Crystal record: PdNi2Si4 (R-3m)

The starting structure is a calculated one from the Alexandria database (agm002242987).

Structure relaxed by r2SCAN in the program VASP. Also run on that structure: RPA@r2SCAN (VASP). Relaxed separately: PBEsol (VASP) and the machine-learned potential MACE-MPA-0.

Computing times, on virtual CPUs of a shared AMD EPYC server
Method | k-points | One run
r2SCAN (VASP) | 11×11×11 | not given
r2SCAN (GPAW) | 11×11×11 | 39 min on 8 CPUs
PBEsol (VASP) | 11×11×11 | not given
mBEEF (VASP) | 11×11×11 | not given
LAK (VASP) | 11×11×11 | not given
RPA@r2SCAN (VASP) | n/a | not given
MACE-MPA-0 | n/a | under 1 s on 1 CPU
One run is the wall time to compute the 7-atom cell from scratch, at fixed geometry with those k-points, plus any analysis of its bands, orbitals and charges, which differs between methods. The RPA's time for a cell covers about twenty starts of its program, on the primitive cell and several k-meshes, which count as one run.

The properties listed below are for a state with no moment on Ni. The RPA's numerical error is about 5 meV per atom in a crystal with a clear gap and 15 in one without, or at times three times that, so it doesn't resolve smaller differences. Its formation energies count from magnetic elements whose own energies can be 0.1 to 0.2 eV per atom off. The density of states is a broadened average over interpolated bands, and can be 20% or more from the value at the Fermi level itself.

The crystal is trigonal, R-3m (No. 166, hexagonal axes), with a = 3.667 Å, c = 24.443 Å. Its sites are Si 6c (0, 0, 0.1972), 6c (0, 0, 0.3946); Ni 6c (0, 0, 0.1032); Pd 3a (0, 0, 0).

Formation energy (eV/atom): r2SCAN gives −0.418, PBEsol gives −0.514, RPA@r2SCAN gives −0.322, MACE-MPA-0 gives −0.425
Volume per atom (Å³): r2SCAN gives 13.55, PBEsol gives 13.46, MACE-MPA-0 gives 13.88
Bulk modulus (GPa): MACE-MPA-0 gives 158
Density of states at E_F (states/eV per atom): r2SCAN gives 0.26, PBEsol gives 0.28

It has no band gap in r2SCAN. The tight-binding model GFN1-xTB disagrees on the volume per atom, giving 15.35 Å³.

At 0 K, MACE-MPA-0 finds it unstable, with imaginary vibration in a supercell of 28 atoms (down to 69i cm⁻¹).